Cubic AuCoP from first principles

AuCoP was derived from RhCoP (F-43m) by replacing Rh by Au.

Method
r2SCAN: meta-GGA DFT (our DFT code), gave the structure
HSE06: hybrid DFT (our DFT code), relaxed for itself
PBEsol: plane-wave DFT (our DFT code), relaxed for itself
MACE-MPA-0: machine-learned potential, relaxed for itself

Computing times, on virtual CPUs of a shared AMD EPYC server
Method | k-points | One run
r2SCAN (our DFT code) | 13×13×13 | 37 s on 1 CPU
r2SCAN (GPAW) | 13×13×13 | not given
PBEsol (our DFT code) | 13×13×13 | 32 s on 1 CPU
SCAN+rVV10 (VASP) | 13×13×13 | not given
r2SCAN+rVV10 (our DFT code) | 13×13×13 | 29 s on 1 CPU
HSE12s (our DFT code) | 11×11×11 | 34 s on 8 CPUs
HSE06 (our DFT code) | 11×11×11 | 37 s on 8 CPUs
RPA@PBEsol (VASP) | n/a | not given
MACE-MPA-0 | n/a | under 1 s on 1 CPU
PBEsol+DMFT (w2dynamics) | 18×18×18 | not given
One run is the wall time to compute the 3-atom cell from scratch, at fixed geometry with those k-points, plus any analysis of its bands, orbitals and charges, which differs between methods. The RPA's time for a cell covers about twenty starts of its program, on the primitive cell and several k-meshes, which count as one run. DMFT's k-points and times are for primitive cells, which can have fewer atoms, and one run covers its bands and all the iterations of its loop.

r2SCAN tends to overstate a metal's moments. The formation energy's elemental references include orthorhombic P. The Fermi velocity is from interpolated bands, which at times puts it 10 to 20% too low. HSE06 tends to make a metal's bands too wide and its moments too large, so a GGA is often nearer to measurement. The density of states is a broadened average over interpolated bands, and can be 20% or more from the value at the Fermi level itself. The spins were started parallel, and another order may lie lower.

Structure
Cubic, F-43m (No. 216), with a = 5.657 Å
P 4c (1/4, 1/4, 1/4)
Co 4a (0, 0, 0)
Au 4b (0, 0, 1/2)

Properties
Property | r2SCAN | HSE06 | PBEsol | MACE-MPA-0
Formation energy (eV/atom) | 0.102 | −0.022 | 0.058 | 0.119
Spin moment per atom (μB) | 0.53 | 0.62 | 0.38 | n/a
Volume per atom (Å³) | 15.09 | 15.73 | 14.37 | 14.59
Bulk modulus (GPa) | n/a | n/a | 162 | n/a
Density of states at E_F (states/eV per atom) | 0.39 | 0.36 | 0.64 | n/a
Shear modulus (GPa) | n/a | n/a | 34 | n/a
Debye temperature from elasticity (K) | n/a | n/a | 242 | n/a
Highest phonon at Γ (cm⁻¹) | 249 | 225 | 275 | 236
Mean Fermi velocity (10⁵ m/s) | 6.7 | n/a | 4.4 | n/a

It has no band gap in r2SCAN. It has none in HSE12s or HSE06 either. Dynamical mean-field theory (PBEsol+DMFT in w2dynamics; U = 7.3 eV and J = 0.88 eV on Co d; a static U of 2 eV on P p) describes the paramagnet at 600 K. Such results depend on U and J, and some true Mott insulators stay metals. The paramagnet is a metal whose quasiparticles are damped, so its mass enhancement is rough. It has a mass enhancement of 2.5 and unscreened d moments of up to 0.9 μB.

Stability
At 0 K, r2SCAN finds no imaginary vibration at the zone centre, though MACE-MPA-0 finds almost no stiffness against one strain. In r2SCAN it is unstable against its elements. The RPA's numerical error is about 5 meV per atom in a crystal with a clear gap and 15 in one without (40 in a magnetic metal), or at times three times that, so it doesn't resolve smaller differences. Its formation energies count from magnetic elements whose own energies can be 0.1 to 0.2 eV per atom off. In RPA@PBEsol (VASP), at the r2SCAN geometry and so with some strain energy, this crystal's formation energy from the elements is 0.209 eV/atom.